Ge5C3 (Pm)

This crystal was derived from Ge5Si3 (Pm; itself made from Ge by substitution) by replacing Si by C.

How was it computed?
PBEsol: plane-wave DFT (VASP), gave the structure
PET-MAD-S 1.6: machine-learned potential, relaxed for itself

Computing times, on virtual CPUs of a shared Intel Xeon (Granite Rapids) server
Method | k-points | One run
PBEsol (VASP) | 6×10×6 | not given
r2SCAN (our DFT code) | 6×10×6 | 2.2 min on 2 CPUs
PET-MAD-S 1.6 | n/a | under 1 s on 1 CPU
One run is the wall time to compute the 8-atom cell from scratch, at fixed geometry with those k-points, plus any analysis of its bands, orbitals and charges, which differs between methods.

The density of states is a broadened average over interpolated bands, and can be 20% or more from the value at the Fermi level itself. The formation energy's elemental references include diamond-cubic C.

Where are the atoms?
Monoclinic, Pm (No. 6), with a = 5.639 Å, b = 3.353 Å, c = 6.007 Å, β = 90.2°
C 1b (0.566, 1/2, 0.152), 1a (0.559, 0, 0.679), 1b (0.058, 1/2, 0.832)
Ge 1b (0.914, 1/2, 0.126), 1a (0.487, 0, 0.333), 1a (0.073, 0, 0.342), 1a (0.919, 0, 0.700), 1b (0.424, 1/2, 0.835)

What does the calculation predict?
Property | Method and value
Formation energy (eV/atom) | PBEsol gives 0.555, PET-MAD-S 1.6 gives 0.569
Volume per atom (Å³) | PBEsol gives 14.20, PET-MAD-S 1.6 gives 14.27
Bulk modulus (GPa) | PET-MAD-S 1.6 gives 129
Density of states at E_F (states/eV per atom) | PBEsol gives 0.11

It has no band gap in PBEsol. The tight-binding model GFN1-xTB disagrees on the volume per atom, giving 15.31 Å³.

What is known of its stability?
At 0 K, PET-MAD-S 1.6 finds no imaginary vibration in a supercell of 16 atoms. In PBEsol it is unstable against its elements.